Relaxed structures: Lu2GaAlO6

In Lu2GaAlO6, every Al atom was replaced by Sc, Y, In or Bi. Each began in the structure of Lu2GaAlO6, and the atoms and the lattice relaxed within its symmetry.

Lu2GaInO6 (P-6m2), unstable to distortion according to a learned potential, relaxed in LDA (VASP):
{"group": "P-6m2", "cell": {"a": 3.499, "c": 11.786}, "sites": [["Ga", "1d", "1/3", "2/3", 0.5], ["In", "1a", 0, 0, 0], ["Lu", "2i", "2/3", "1/3", 0.2632], ["O", "1e", "2/3", "1/3", 0], ["O", "1f", "2/3", "1/3", 0.5], ["O", "2g", 0, 0, 0.1801], ["O", "2h", "1/3", "2/3", 0.3424]]}

Lu2GaScO6 (P-6m2), held on the lattice of Lu2GaAlO6, relaxed in LDA (VASP):
{"group": "P-6m2", "cell": {"a": 3.371, "c": 11.492}, "sites": [["Ga", "1d", "1/3", "2/3", 0.5], ["Lu", "2i", "2/3", "1/3", 0.2579], ["O", "1e", "2/3", "1/3", 0], ["O", "1f", "2/3", "1/3", 0.5], ["O", "2g", 0, 0, 0.1736], ["O", "2h", "1/3", "2/3", 0.3402], ["Sc", "1a", 0, 0, 0]]}
